Relaxed structures: WNi2Al

Hydrostatic pressure was applied to WNi2Al. The atoms and the lattice relaxed at each pressure.

WNi2Al (Fm-3m), at 4 GPa, relaxed in PBEsol (VASP):
{"group": "Fm-3m", "cell": {"a": 5.817}, "sites": [["Al", "4a", 0, 0, 0], ["Ni", "8c", 0.25, 0.25, 0.25], ["W", "4b", 0, 0, 0.5]]}

WNi2Al (Fm-3m), at 8 GPa, relaxed in PBEsol (VASP):
{"group": "Fm-3m", "cell": {"a": 5.787}, "sites": [["Al", "4a", 0, 0, 0], ["Ni", "8c", 0.25, 0.25, 0.25], ["W", "4b", 0, 0, 0.5]]}

WNi2Al (Fm-3m), at 12 GPa, relaxed in PBEsol (VASP):
{"group": "Fm-3m", "cell": {"a": 5.759}, "sites": [["Al", "4a", 0, 0, 0], ["Ni", "8c", 0.25, 0.25, 0.25], ["W", "4b", 0, 0, 0.5]]}

WNi2Al (Fm-3m), at 16 GPa, relaxed in PBEsol (VASP):
{"group": "Fm-3m", "cell": {"a": 5.733}, "sites": [["Al", "4a", 0, 0, 0], ["Ni", "8c", 0.25, 0.25, 0.25], ["W", "4b", 0, 0, 0.5]]}
